Relaxed structures: Cs3Li2Br5

One point defect at a time was put into Cs3Li2Br5: Br vacancy (3-fold site); Cs vacancy (site 2 of 2). The perfect cell has 30 atoms. Its lattice was held, and the atoms relaxed.

Cs3Li2Br5 (Imm2), relaxed in r2SCAN+D4:
{"group": "Imm2", "cell": {"a": 4.379, "b": 25.217, "c": 6.122}, "sites": [["Br", "2a", 0, 0, 0.0043], ["Br", "4d", 0, 0.1178, 0.5081], ["Br", "4d", 0, 0.2374, 0.0663], ["Cs", "2b", 0, 0.5, 0.0029], ["Cs", "4d", 0, 0.3782, 0.4997], ["Li", "4d", 0, 0.2161, 0.4719]]}

A neutral Br vacancy (3-fold site) in Cs3Li2Br5 (Imm2), 30-atom cell, spin-polarized, relaxed in r2SCAN:
29
Lattice="-4.397 0 -6.1597 -8.7941 0 6.1598 2.1985 12.6604 3.0799" pbc="T T T"
Br -6.599 0.012 -3.083
Cs -4.399 3.131 -3.077
Li -4.395 7.226 -2.892
Br -8.754 6.565 -0.502
Br -4.415 6.582 -0.456
Br -11.01 2.989 -0.082
Br -2.181 3.003 -0.075
Cs -4.395 0.01 0.004
Br -6.589 2.972 -0.025
Li -2.078 5.503 0.016
Cs -6.613 9.538 0.044
Cs -2.205 9.546 0.061
Li -6.599 5.446 0.232
Br -11.03 6.104 2.517
Br -2.133 6.118 2.48
Br -6.642 6.037 2.713
Cs -8.821 3.066 3.034
Cs -4.365 3.132 3.09
Br -8.795 9.612 3.139
Br -4.405 9.673 3.055
Br -0.001 9.703 3.077
Cs -6.607 12.635 3.083
Cs -10.987 12.658 3.085
Li -4.371 7.188 3.208
Li -8.853 7.127 3.488
Li -6.668 5.481 6.168
Cs -6.58 9.502 6.235
Br -8.799 12.648 6.15
Br -4.397 12.629 6.161

A neutral Br vacancy (3-fold site) in Cs3Li2Br5 (Imm2), 30-atom cell, spin-polarized, relaxed in PBEsol (doubtful: it relaxed to a cell whose proportions differ from the given one's by over 8%):
29
Lattice="-4.3451 0 -5.9656 -8.6892 0 5.9649 2.1725 12.568 2.9828" pbc="T T T"
Br -6.523 0.017 -3.007
Cs -4.341 3.072 -3.021
Li -4.341 7.169 -2.778
Br -8.641 6.608 -0.391
Br -4.351 6.635 -0.31
Br -10.873 2.949 -0.095
Br -2.166 2.97 -0.089
Cs -4.349 0.015 -0.021
Br -6.508 2.953 -0.036
Li -2.044 5.472 0.013
Cs -6.536 9.514 0.008
Cs -2.174 9.515 0.032
Li -6.513 5.42 0.23
Br -10.913 5.99 2.499
Br -2.093 5.975 2.507
Br -6.567 5.911 2.757
Cs -8.728 3.032 2.927
Br -4.355 9.612 2.938
Cs -4.31 3.077 2.969
Br -8.692 9.556 3.014
Br -0.003 9.64 2.961
Cs -6.527 12.547 2.969
Li -4.307 7.126 3.083
Li -8.763 7.081 3.332
Li -6.587 5.448 5.898
Br -4.35 12.54 5.944
Br -8.693 12.552 5.935
Cs -6.509 9.446 6.006
Cs -6.515 12.566 8.924

A neutral Br vacancy (3-fold site) in Cs3Li2Br5 (Imm2), 30-atom cell, spin-polarized, relaxed in r2SCAN+D4:
29
Lattice="-4.379 0 -6.1223 -8.7579 0 6.1223 2.1895 12.6086 3.0612" pbc="T T T"
Br -6.572 0.012 -3.068
Cs -4.38 3.111 -3.064
Li -4.374 7.195 -2.866
Br -8.719 6.544 -0.491
Br -4.393 6.564 -0.432
Br -10.967 2.978 -0.085
Br -2.172 2.991 -0.078
Cs -4.377 0.01 0.001
Br -6.562 2.961 -0.028
Li -2.054 5.486 0.012
Cs -6.588 9.503 0.039
Cs -2.191 9.511 0.056
Li -6.572 5.427 0.232
Br -10.985 6.075 2.51
Br -2.118 6.083 2.479
Br -6.62 6.005 2.714
Cs -8.789 3.052 3.011
Br -4.387 9.633 3.032
Cs -4.347 3.117 3.066
Br -8.759 9.573 3.117
Br 0 9.663 3.059
Cs -10.942 12.605 3.062
Cs -6.581 12.584 3.06
Li -4.351 7.154 3.182
Li -8.819 7.096 3.479
Li -6.654 5.467 6.116
Br -8.762 12.594 6.11
Br -4.38 12.579 6.12
Cs -6.554 9.462 6.192

A neutral Cs vacancy (site 2 of 2) in Cs3Li2Br5 (Imm2), 30-atom cell, spin-polarized, relaxed in r2SCAN:
29
Lattice="-4.397 0 -6.1597 -8.7941 0 6.1598 2.1985 12.6604 3.0799" pbc="T T T"
Cs -4.193 3.138 -3.049
Li -4.421 7.247 -2.95
Br -4.382 6.539 -0.491
Br -8.802 6.569 -0.482
Br -6.523 2.972 -0.183
Br -11.03 2.979 -0.038
Cs -2.23 9.521 -0.014
Br -0.147 12.545 -0.026
Br -4.407 12.621 0.011
Br -2.257 2.947 0.126
Li -2.167 5.408 0.147
Cs -6.57 9.49 0.111
Cs -8.778 0.134 0.224
Li -6.62 5.406 0.154
Br -2.204 6.086 2.614
Br -11.014 6.194 2.585
Br -6.559 6.19 2.567
Cs -4.582 3.136 3.096
Br -8.79 9.691 3.08
Br -4.384 9.721 3.094
Br -0.02 9.712 3.056
Cs -2.203 12.642 3.097
Li -8.783 7.182 3.23
Li -4.375 7.254 3.227
Br -8.796 6.614 5.715
Cs -8.817 0.108 5.98
Cs -6.592 9.502 6.218
Br -4.244 12.542 6.215
Li -6.601 5.426 6.316

A neutral Cs vacancy (site 2 of 2) in Cs3Li2Br5 (Imm2), 30-atom cell, spin-polarized, relaxed in PBEsol (doubtful: it relaxed to a cell whose proportions differ from the given one's by over 8%):
29
Lattice="-4.3451 0 -5.9656 -8.6892 0 5.9649 2.1725 12.568 2.9828" pbc="T T T"
Cs -4.162 3.046 -2.987
Li -4.366 7.17 -2.921
Br -8.7 6.608 -0.366
Br -4.339 6.58 -0.385
Br -6.444 2.94 -0.202
Br -10.904 2.952 -0.065
Cs -2.207 9.509 -0.065
Br -0.141 12.445 -0.056
Br -4.355 12.532 -0.015
Br -2.244 2.917 0.099
Li -6.538 5.368 0.112
Li -2.138 5.372 0.091
Cs -6.493 9.471 0.081
Cs -8.673 0.167 0.191
Br -2.184 5.925 2.63
Br -6.479 6.073 2.582
Br -10.866 6.015 2.652
Br -0.023 9.636 2.925
Cs -4.533 3.065 2.964
Br -8.689 9.624 2.961
Br -4.325 9.655 2.971
Cs -2.176 12.546 2.973
Li -8.679 7.133 3.141
Li -4.307 7.195 3.093
Br -8.675 6.659 5.666
Cs -8.716 0.137 5.751
Cs -6.508 9.494 5.979
Br -4.2 12.439 5.997
Li -6.515 5.382 6.133

A neutral Cs vacancy (site 2 of 2) in Cs3Li2Br5 (Imm2), 30-atom cell, spin-polarized, relaxed in r2SCAN+D4:
29
Lattice="-4.379 0 -6.1223 -8.7579 0 6.1223 2.1895 12.6086 3.0612" pbc="T T T"
Cs -4.189 3.108 -3.042
Li -4.4 7.205 -2.935
Br -4.37 6.532 -0.463
Br -8.764 6.564 -0.456
Br -6.501 2.962 -0.178
Br -10.988 2.969 -0.049
Cs -2.223 9.496 -0.02
Br -0.132 12.499 -0.034
Br -4.389 12.58 0
Br -2.241 2.939 0.101
Li -2.159 5.395 0.139
Cs -6.541 9.466 0.096
Cs -8.743 0.132 0.205
Li -6.596 5.39 0.16
Br -2.195 6.037 2.618
Br -10.962 6.131 2.604
Br -6.537 6.139 2.58
Br -0.019 9.666 3.03
Cs -4.555 3.11 3.068
Br -8.753 9.649 3.054
Br -4.366 9.677 3.064
Cs -2.193 12.592 3.069
Li -8.747 7.146 3.218
Li -4.358 7.215 3.206
Br -8.756 6.607 5.709
Cs -8.78 0.103 5.943
Cs -6.563 9.482 6.168
Br -4.242 12.495 6.168
Li -6.57 5.41 6.283
